Relaxed structures: CuBiS2

In CuBiS2 at 6 GPa, every Cu atom was replaced by Li, In or Au. Each began in the structure of CuBiS2, and the atoms and the lattice relaxed at 6 GPa within its symmetry.

CuBiS2 (P3m1), at 6 GPa, relaxed in PBEsol (GPAW):
{"group": "P3m1", "cell": {"a": 3.667, "c": 7.138}, "sites": [["Bi", "1b", "1/3", "2/3", 0.5401], ["Cu", "1a", 0, 0, 0.9897], ["S", "1a", 0, 0, 0.3001], ["S", "1b", "1/3", "2/3", 0.9221]]}

LiBiS2 (P3m1), at 6 GPa, relaxed in PBEsol (GPAW):
{"group": "P3m1", "cell": {"a": 4.494, "c": 5.328}, "sites": [["Bi", "1b", "1/3", "2/3", 0.4587], ["Li", "1a", 0, 0, 0.9373], ["S", "1a", 0, 0, 0.4207], ["S", "1b", "1/3", "2/3", 0.9353]]}

InBiS2 (P3m1), at 6 GPa, relaxed in PBEsol (GPAW):
{"group": "P3m1", "cell": {"a": 3.576, "c": 8.505}, "sites": [["Bi", "1b", "1/3", "2/3", 0.5378], ["In", "1a", 0, 0, 0.0315], ["S", "1a", 0, 0, 0.3143], ["S", "1b", "1/3", "2/3", 0.8684]]}

AuBiS2 (P3m1), at 6 GPa, relaxed in PBEsol (GPAW) (doubtful):
{"group": "P3m1", "cell": {"a": 4.054, "c": 6.506}, "sites": [["Au", "1a", 0, 0, 0.901], ["Bi", "1b", "1/3", "2/3", 0.5453], ["S", "1a", 0, 0, 0.3358], ["S", "1b", "1/3", "2/3", 0.9699]]}
